Relaxed structures: ScIn2AlO6

In ScIn2AlO6, every In atom was replaced by Ga or Y. Each began in the structure of ScIn2AlO6, and the atoms and the lattice relaxed within its symmetry.

ScY2AlO6 (R3), held on the lattice of ScIn2AlO6, relaxed in PBEsol (VASP):
{"group": "R3", "cell": {"a": 5.28, "c": 14.059}, "sites": [["Al", "3a", 0, 0, 0.6531], ["O", "9b", 0.0007, 0.61, 0.9192], ["O", "9b", 0.0565, 0.379, 0.4091], ["Sc", "3a", 0, 0, 0.3535], ["Y", "3a", 0, 0, 0.1376], ["Y", "3a", 0, 0, 0.8709]]}
